Relaxed structures: Ga6Al2As3Sb5

One point defect at a time was put into Ga6Al2As3Sb5: Sb-on-Al antisite (next to 3 As and 1 Sb); Ga vacancy (site 2 of 6); As vacancy (site 3 of 3). The perfect cell has 32 atoms. Its lattice was held, and the atoms relaxed.

Ga6Al2As3Sb5 (Pm), relaxed in PBEsol:
{"group": "Pm", "cell": {"a": 10.28, "b": 4.219, "c": 10.3, "beta": 109.58}, "sites": [["Al", "1b", 0.368, 0.5, 0.1095], ["Al", "1b", 0.6189, 0.5, 0.888], ["As", "1a", 0.0061, 0, 0.7542], ["As", "1a", 0.7393, 0, 0.9958], ["As", "1b", 0.3726, 0.5, 0.8733], ["Ga", "1a", 0.2515, 0, 0.7632], ["Ga", "1a", 0.5102, 0, 0.504], ["Ga", "1a", 0.752, 0, 0.2397], ["Ga", "1a", 0.9779, 0, 0.9848], ["Ga", "1b", 0.1293, 0.5, 0.3734], ["Ga", "1b", 0.8939, 0.5, 0.6371], ["Sb", "1a", 0.2557, 0, 0.5069], ["Sb", "1a", 0.4979, 0, 0.2445], ["Sb", "1b", 0.1119, 0.5, 0.1132], ["Sb", "1b", 0.6377, 0.5, 0.637], ["Sb", "1b", 0.8772, 0.5, 0.3756]]}

A neutral Sb-on-Al antisite (next to 3 As and 1 Sb) in Ga6Al2As3Sb5 (Pm), 32-atom cell, relaxed in PBEsol:
32
Lattice="0 -8.4385 0 10.2804 0 -0.0128 -3.4389 4.2192 9.7091" pbc="T T T"
As 7.775 -8.194 0.037
As 7.775 -4.464 0.037
Al 3.361 -2.11 1.035
Al 3.498 -6.329 1.08
Sb 0.734 -2.11 1.088
Sb 0.88 -6.329 1.18
Sb 4.328 -4.191 2.34
Ga 6.947 -4.241 2.339
Sb 4.328 -0.029 2.34
Ga 6.947 0.022 2.339
Ga 0.021 -6.329 3.647
Ga 0.046 -2.11 3.611
Sb 7.738 -2.11 3.618
Sb 7.707 -6.329 3.7
Ga 3.49 -4.204 4.847
Ga 3.49 -0.015 4.847
Sb 0.876 -4.216 4.902
Sb 0.876 -0.003 4.902
Ga 6.92 -2.11 6.123
Sb 4.374 2.11 6.12
Sb 4.315 -2.11 6.151
Ga 7.007 2.11 6.239
As -2.578 -4.168 7.297
As -2.578 -0.051 7.297
Ga -0.114 -4.165 7.352
Ga -0.114 -0.054 7.352
As 0.514 2.11 8.38
As 0.808 -2.11 8.462
Al 3.284 -2.11 8.579
Sb 3.257 2.11 8.766
Ga 6.777 -4.149 9.567
Ga 6.777 -0.071 9.567

A neutral Ga vacancy (site 2 of 6) in Ga6Al2As3Sb5 (Pm), 32-atom cell, relaxed in PBEsol:
31
Lattice="0 -8.4385 0 10.2804 0 -0.0128 -3.4389 4.2192 9.7091" pbc="T T T"
As 7.649 -4.219 -0.006
As 7.595 0 0.152
Sb 0.805 -6.38 1.119
Al 3.489 -6.422 1.13
Sb 0.805 -2.058 1.119
Al 3.489 -2.016 1.13
Sb 4.308 -4.219 2.379
Ga 6.978 -4.219 2.416
Sb 4.705 0 2.437
Sb 7.536 -6.645 3.459
Sb 7.536 -1.794 3.459
Ga -0.112 -6.369 3.592
Ga -0.112 -2.069 3.592
Ga 3.532 0 4.813
Sb 0.773 -4.219 4.869
Ga 3.44 -4.219 4.877
Sb 0.874 0 4.893
Ga 7.006 -2.098 6.08
Ga 7.006 2.098 6.08
Sb 4.343 -2.11 6.192
Sb 4.343 2.11 6.192
As -2.541 -4.219 7.26
As -2.533 0 7.304
Ga -0.04 -4.219 7.414
Ga -0.027 0 7.417
As 0.846 -2.116 8.504
As 0.846 2.116 8.504
Al 3.346 -2.156 8.692
Al 3.346 2.156 8.692
Ga 6.601 -4.219 9.497
Ga 6.722 0 9.568

A neutral As vacancy (site 3 of 3) in Ga6Al2As3Sb5 (Pm), 32-atom cell, relaxed in PBEsol:
31
Lattice="0 -8.4385 0 10.2804 0 -0.0128 -3.4389 4.2192 9.7091" pbc="T T T"
As 7.673 -8.42 0.021
Sb 0.583 -2.421 0.987
Sb 0.773 -6.361 1.071
Al 3.441 -6.303 1.076
Al 3.263 -2.207 1.106
Ga 6.871 -3.851 1.6
Sb 4.237 -0.042 2.372
Ga 6.923 0.109 2.38
Sb 4.318 -4.239 2.466
Sb 7.611 -6.007 3.43
Ga -0.042 -6.312 3.586
Ga 0.027 -2.123 3.56
Sb 7.691 -2.128 3.56
Sb 0.89 -4.225 4.914
Sb 0.828 0.005 4.896
Ga 3.486 0.035 4.912
Ga 3.533 -4.289 5.044
Ga 7.04 -2.122 6.142
Ga 7.033 2.16 6.103
Sb 4.39 -2.086 6.204
Sb 4.368 2.026 6.421
As -2.531 0.001 7.29
As -2.475 -4.204 7.353
Ga -0.019 -0.012 7.442
Ga 0.06 -4.174 7.455
As 1.03 -2.034 8.543
As 0.823 2.096 8.556
Al 3.616 -1.97 8.755
Al 3.298 2.019 8.978
Ga 6.165 -0.328 9.347
Ga 6.729 4.105 9.613
